Trigonal InAl2PSb2 from first principles

The starting structure is that of AlSb (F-43m), with 1/3 of the Sb replaced by P and 1/3 of the Al replaced by In in one ordered arrangement.

Structure relaxed by r2SCAN in our DFT code. Also run on that structure: the hybrid HSE06 (our DFT code).

Computing times, on virtual CPUs of a shared AMD EPYC server
Method | k-points | One run
r2SCAN (our DFT code) | 9×9×3 | 35 s on 1 CPU
MGGAC (VASP) | 9×9×3 | not given
r2SCAN+D4 (VASP) | 9×9×3 | not given
HSE06 (our DFT code) | 9×9×3 | 67 s on 4 CPUs
One run is the wall time to compute the 6-atom cell from scratch, at fixed geometry with those k-points, plus any analysis of its bands, orbitals and charges, which differs between methods.

Spin-orbit coupling is left out of the properties listed below, though the crystal holds Sb. The formation energy's elemental references include orthorhombic P. For the thermal conductivity, force constants were fitted to randomly displaced supercells, with k-meshes of their own, for the phonons' Boltzmann equation with three-phonon, four-phonon and isotope scattering. The crystal is perfect, ordered and at its 0 K volume, and conduction and scattering by electrons are left out. With r2SCAN or PBEsol, half of about 90 measured crystals came within a fifth and nine in ten within a factor of 2, not counting the softest and most anharmonic, for which no value is given. Where a gap was too narrow for Born charges, long-range dipole forces are left out, which in tests changed a value by up to about 10%. A random alloy can conduct several times less than an ordered one, and tens of times less if its masses differ widely. A learned potential lacks long-range dipole forces, and is typically 10 to 25% from DFT.

The crystal is trigonal, P3m1 (No. 156), with a = 4.282 Å, c = 10.612 Å. Its sites are Al 1c (2/3, 1/3, 0.3390), 1b (1/3, 2/3, 0.6784); P 1a (0, 0, 0.7375); In 1a (0, 0, 0.9790); Sb 1c (2/3, 1/3, 0.0893), 1b (1/3, 2/3, 0.4267).

Method | Band gap (eV) | Formation energy (eV/atom) | Volume per atom (Å³) | Mean lattice thermal conductivity at 300 K (W/(m K))
r2SCAN | 0.14 | −0.263 | 28.08 | 14.90
HSE06 | 0.32 | n/a | n/a | n/a

The r2SCAN gap is so narrow that the bands may be crossed or inverted. MGGAC in the program VASP disagrees on the band gap, giving 0.74 eV. PBEsol in our DFT code disagrees on the formation energy, giving −0.117 eV/atom.

At 0 K, r2SCAN finds no imaginary vibration at the zone centre.